Computed properties of Al4Te2SeS (R3m)

Al4Te2SeS was derived from In4Te2SeS (R3m; itself made from InSe by substitution) by replacing In by Al.

The geometry is from r2SCAN+D3(BJ) (our DFT code, 500 eV cutoff) under symmetry constraints. Values from the hybrid HSE06+D3(BJ) (our DFT code) and rVV10 (our DFT code) follow a separate relaxation.

Computing times, on virtual CPUs of a shared AMD EPYC server
Method | k-points | One run
r2SCAN+D3(BJ) (our DFT code) | 8×8×8 | 1.7 min on 1 CPU
rVV10 (our DFT code) | 8×8×8 | 72 s on 1 CPU
r2SCAN+rVV10 (our DFT code) | 8×8×8 | 92 s on 1 CPU
B1WC (VASP) | 4×4×4 | not given
HSE06+D3(BJ) (our DFT code) | 4×4×4 | 56 s on 2 CPUs
One run is the wall time to compute the 8-atom cell from scratch, at fixed geometry with those k-points, plus any analysis of its bands, orbitals and charges, which differs between methods. Semilocal runs correct the energies, forces and stresses of HSE06+D3(BJ) (our DFT code) for a coarse k-mesh, and a single run's time leaves them out.

Spin-orbit coupling is left out of the properties listed below, though the crystal holds Te. The formation energy's elemental references include the S8 molecule. HSE06+D3(BJ) (our DFT code): In tests on layered crystals, this functional made a layer's own lattice about 1% too small, and put the layers about 3% too close. The HSE06+D3(BJ) k-mesh is coarse, which can put its gap about 0.05 eV off.

The crystal is trigonal (R3m). Its primitive cell in extended XYZ format, in Å:
8
Lattice="-1.9354 -3.3521 0 3.8707 0 0 0 2.2348 16.6772" pbc="T T T"
S 1.935 -1.117 1.079
Se 0 0 4.308
Al 1.935 -1.117 14.307
Al 0 0 0.194
Al 0 -2.235 5.387
Al 0 -2.235 7.95
Te 1.935 1.117 12.947
Te 0 0 9.311

At 0 K, rVV10 finds no imaginary vibration at the zone centre.

Property | Method and value
Band gap (eV) | r2SCAN+D3(BJ) gives 1.34, HSE06+D3(BJ) gives 1.46, rVV10 gives 0.94
Formation energy (eV/atom) | r2SCAN+D3(BJ) gives −0.622, HSE06+D3(BJ) gives −0.593, rVV10 gives −0.570
Volume per atom (Å³) | r2SCAN+D3(BJ) gives 27.05, HSE06+D3(BJ) gives 25.63, rVV10 gives 27.81
Bulk modulus (GPa) | r2SCAN+D3(BJ) gives 28, HSE06+D3(BJ) gives 35, rVV10 gives 30
Harmonic-mean electron mass (m_e) | r2SCAN+D3(BJ) gives 0.460, HSE06+D3(BJ) gives 0.397, rVV10 gives 0.424

In r2SCAN+D3(BJ) the gap is indirect; the valence edge is mainly Te p, S p and Se p.